LaPd6Te2 (I4mm)

The starting structure is a calculated one, made by putting other elements into a structure from the Materials Project or the Crystallography Open Database and relaxing it with the learned potential PET-OMat.

Method
Structure relaxed by r2SCAN in our DFT code. Also run on that structure: the hybrid HSE06 (our DFT code). Relaxed separately: PBEsol (our DFT code).

Computing times, on virtual CPUs of a shared AMD EPYC server
Method | k-points | One run
r2SCAN (our DFT code) | 8×8×8 | 97 s on 2 CPUs
r2SCAN (VASP) | 8×8×8 | not given
PBEsol (our DFT code) | 8×8×8 | 2.3 min on 2 CPUs
r2SCAN+SOC (our DFT code) | 8×8×8 | 2.4 min on 4 CPUs
HSE06 (our DFT code) | 8×8×8 | 2 min on 16 CPUs
One run is the wall time to compute the 9-atom cell from scratch, at fixed geometry with those k-points, plus any analysis of its bands, orbitals and charges, which differs between methods.

HSE06 tends to make a metal's bands too wide and its moments too large, so a GGA is often nearer to measurement. The density of states is a broadened average over interpolated bands, and can be 20% or more from the value at the Fermi level itself.

Structure
The crystal is tetragonal (I4mm). Its primitive cell in JSON:
{"lattice_angstrom": [[-4.1707, 0.0, 0.0], [0.0, 4.1707, 0.0], [2.0853, -2.0854, -10.5514]], "species": ["Pd", "Pd", "Pd", "Pd", "Pd", "Pd", "Te", "Te", "La"], "fractional": [[0.8011, 0.8011, 0.6022], [0.5021, 0.5021, 0.0042], [0.9003, 0.4003, 0.8006], [0.4003, 0.9003, 0.8006], [0.6018, 0.1018, 0.2036], [0.1018, 0.6018, 0.2036], [0.6781, 0.6781, 0.3562], [0.3168, 0.3168, 0.6335], [0.0001, 0.0001, 0.0002]]}

Properties
Formation energy (eV/atom): r2SCAN gives −0.547, PBEsol gives −0.517
Volume per atom (Å³): r2SCAN gives 20.39, PBEsol gives 19.65
Bulk modulus (GPa): PBEsol gives 104
Density of states at E_F (states/eV per atom): r2SCAN gives 0.46, HSE06 gives 0.35, PBEsol gives 0.51
Shear modulus (GPa): PBEsol gives 25
Debye temperature from elasticity (K): PBEsol gives 199

It has no band gap in r2SCAN. It has none in HSE06 either.

Stability
At 0 K, PBEsol finds no imaginary vibration at the zone centre.